Computed properties of Mg3HgZn2O6 (Cm)

Mg3HgZn2O6 was derived from Mg3CdZn2O6 (Cm; itself made from ZnO by substitution) by replacing Cd by Hg.

How was it computed?
PBEsol: plane-wave DFT (VASP), gave the structure
mBJ: DFT with a model potential (VASP), at the PBEsol geometry
MACE-MPA-0: machine-learned potential, relaxed for itself

Computing times, on virtual CPUs of a shared server
Method | k-points | One run
PBEsol (VASP) | 10×6×4 | 3.3 min on 4 CPUs
mBJ (VASP) | 10×6×4 | 3.5 min on 8 CPUs
MACE-MPA-0 | n/a | under 1 s on 1 CPU
One run is the wall time to compute the 12-atom cell from scratch, at fixed geometry with those k-points, plus any analysis of its bands, orbitals and charges, which differs between methods.

Spin-orbit coupling is left out of the properties listed below, though the crystal holds Hg.

Where are the atoms?
The crystal is monoclinic (Cm). Its primitive cell in extended XYZ format, in Å:
12
Lattice="0 3.2968 0 0.0234 0 -5.2993 -8.7132 -1.6484 0.0381" pbc="T T T"
O -6.811 1.648 -0.636
O -7.743 0 -3.284
O -3.84 0 -0.357
O -5.112 1.648 -3.35
O -0.951 1.648 -0.646
O -1.673 0 -3.339
Mg -6.897 1.648 -2.626
Mg -4.906 1.648 0.012
Mg -1.871 0 -0.018
Zn -7.755 0 0.028
Zn -0.856 1.648 -2.623
Hg -3.777 0 -2.636

Mg has 4 O at 1.93 to 2.01 Å; Zn has 4 O at 1.96 to 2.01 Å; Hg has 4 O at 2.22 to 2.28 Å.

What does the calculation predict?
Property | Method and value
Band gap (eV) | PBEsol gives 0.77, mBJ gives 2.18
Formation energy (eV/atom) | PBEsol gives −1.877, MACE-MPA-0 gives −1.944
Volume per atom (Å³) | PBEsol gives 12.69, MACE-MPA-0 gives 13.12
Bulk modulus (GPa) | MACE-MPA-0 gives 105
Harmonic-mean electron mass (m_e) | PBEsol gives 0.232

In PBEsol the gap is direct; the valence edge is mainly O p and Hg d; the conduction edge is mainly O p, O s and Hg s.

What is known of its stability?
At 0 K, MACE-MPA-0 finds no imaginary vibration in a supercell of 48 atoms.